Relaxed structures: Ti2SeS

Films of Ti2SeS with (100) faces were cut to different thicknesses. Each has the bulk's composition, and bare surfaces. Indices refer to the conventional cell of the ordered crystal (Imm2). On the hexagonal axes of the simpler crystal in which S and Se aren't told apart, (100) is of the type {11-20}. The in-plane lattice was held at the bulk's, and all atoms relaxed.

Ti2SeS (Imm2), relaxed in PBE:
{"group": "Imm2", "cell": {"a": 3.346, "b": 6.626, "c": 5.799}, "sites": [["S", "2b", 0, 0.5, 0.0027], ["Se", "2a", 0, 0, 0.996], ["Ti", "4d", 0, 0.2439, 0.334]]}

The (100) surface of Ti2SeS (Imm2), 5.0 Å film, relaxed in PBE:
12
Lattice="5.7986 0 0 0 6.6262 0 0 0 16.3459" pbc="T T F"
Se 2.786 3.313 6.098
S 2.972 0 6.407
Ti 4.611 1.719 6.877
Ti 4.611 4.908 6.877
Se 0.177 0 8.173
Ti 2.249 1.664 8.173
S 0.158 3.313 8.173
Ti 2.249 4.962 8.173
Ti 4.611 1.719 9.469
Ti 4.611 4.908 9.469
S 2.972 0 9.939
Se 2.786 3.313 10.248

The (100) surface of Ti2SeS (Imm2), 6.7 Å film, relaxed in PBE:
16
Lattice="5.7986 0 0 0 6.6262 0 0 0 18.0189" pbc="T T F"
Se 2.831 3.313 6.112
S 2.967 0 6.432
Ti 4.589 1.705 6.956
Ti 4.589 4.921 6.956
Ti 2.054 1.646 8.139
Ti 2.054 4.981 8.139
Se 0.123 0 8.178
S 0.12 3.313 8.165
Se 3.022 3.313 9.841
S 3.02 0 9.854
Ti 4.954 1.667 9.88
Ti 4.954 4.959 9.88
Ti 1.69 1.608 11.063
Ti 1.69 5.018 11.063
S 0.068 3.313 11.587
Se 5.731 0 11.907

The (100) surface of Ti2SeS (Imm2), 8.4 Å film, relaxed in PBE:
20
Lattice="5.7986 0 0 0 6.6262 0 0 0 19.6918" pbc="T T F"
Se 2.765 3.313 6.113
S 2.929 0 6.422
Ti 4.542 1.715 6.934
Ti 4.542 4.912 6.934
Se 0.119 0 8.141
Ti 2.09 1.63 8.153
S 0.103 3.313 8.177
Ti 2.09 4.997 8.153
S 2.992 0 9.846
Ti 4.906 1.681 9.846
Se 2.954 3.313 9.846
Ti 4.906 4.946 9.846
Ti 2.09 1.63 11.539
S 0.103 3.313 11.515
Ti 2.09 4.997 11.539
Se 0.119 0 11.551
Ti 4.542 1.715 12.758
Ti 4.542 4.912 12.758
S 2.929 0 13.27
Se 2.765 3.313 13.579

The (100) surface of Ti2SeS (Imm2), 10.0 Å film, relaxed in PBE:
24
Lattice="5.7986 0 0 0 6.6262 0 0 0 21.3648" pbc="T T F"
Se 2.756 3.313 6.124
S 2.911 0 6.419
Ti 4.537 1.707 6.922
Ti 4.537 4.919 6.922
Se 0.105 0 8.142
Ti 2.069 1.632 8.152
S 0.095 3.313 8.166
Ti 2.069 4.994 8.152
Ti 4.897 1.694 9.841
Ti 4.897 4.933 9.841
S 2.98 0 9.866
Se 2.938 3.313 9.856
Se 0.039 0 11.508
Ti 1.998 1.62 11.523
S 0.081 3.313 11.499
Ti 1.998 5.007 11.523
S 2.994 0 13.199
Ti 4.968 1.681 13.213
Se 3.004 3.313 13.223
Ti 4.968 4.945 13.213
Ti 1.638 1.606 14.443
Ti 1.638 5.02 14.443
S 0.012 3.313 14.946
Se 5.655 0 15.241
